SrZnBiSb (I4/mmm)

The starting structure is a calculated one, made by putting other elements into a structure from the Materials Project or the Crystallography Open Database and relaxing it with the learned potential PET-OMat.

How was it computed?
r2SCAN: meta-GGA DFT (our DFT code), gave the structure
PBEsol: plane-wave DFT (our DFT code), relaxed for itself
PET-OMat-S: machine-learned potential, relaxed for itself

Computing times, on virtual CPUs of a shared AMD EPYC server
Method | k-points | One run
r2SCAN (our DFT code) | 6×6×6 | 65 s on 1 CPU
r2SCAN (VASP) | 6×6×6 | not given
PBEsol (our DFT code) | 6×6×6 | 34 s on 1 CPU
r2SCAN+SOC (our DFT code) | 6×6×6 | 72 s on 2 CPUs
HSE06 (our DFT code) | 4×4×4 | 63 s on 2 CPUs
HISS+SOC (our DFT code) | 4×4×4 | 2.4 min on 8 CPUs
HSE06 (VASP) | 4×4×4 | not given
PET-OMat-S | n/a | under 1 s on 1 CPU
One run is the wall time to compute the 8-atom cell from scratch, at fixed geometry with those k-points, plus any analysis of its bands, orbitals and charges, which differs between methods. Semilocal runs correct the energies, forces and stresses of HSE06 (our DFT code), HISS+SOC (our DFT code) and HSE06 (VASP) for a coarse k-mesh, and a single run's time leaves them out.

What does the calculation predict?
Property | r2SCAN | PBEsol | PET-OMat-S
Formation energy (eV/atom) | −0.635 | −0.544 | −0.508
Volume per atom (Å³) | 29.06 | 27.64 | 29.19
Bulk modulus (GPa) | n/a | 40 | 38
Shear modulus (GPa) | n/a | 24 | 19
Debye temperature from elasticity (K) | n/a | 198 | 180
Highest TO phonon at Γ (cm⁻¹) | n/a | 173 | 160

It has no band gap in r2SCAN. It has none in HSE06 or HISS+SOC either.

What is known of its stability?
At 0 K, PBEsol finds no imaginary vibration at the zone centre, though PET-OMat-S finds it unstable, with imaginary vibration at the zone centre (down to 63i cm⁻¹).

Where are the atoms?
The crystal is tetragonal (I4/mmm). Its primitive cell in fractional coordinates:
a, b, c = 4.51, 4.51, 11.868 Å; α, β, γ = 100.95°, 79.05°, 90°
Zn 0.75 0.75 0.5
Zn 0.25 0.25 0.5
Sr 0.1207 0.8793 0.7587
Sr 0.8793 0.1207 0.2413
Sb 0.3206 0.6794 0.3588
Sb 0.6794 0.3206 0.6412
Bi 0.5 0 0
Bi 0 0.5 0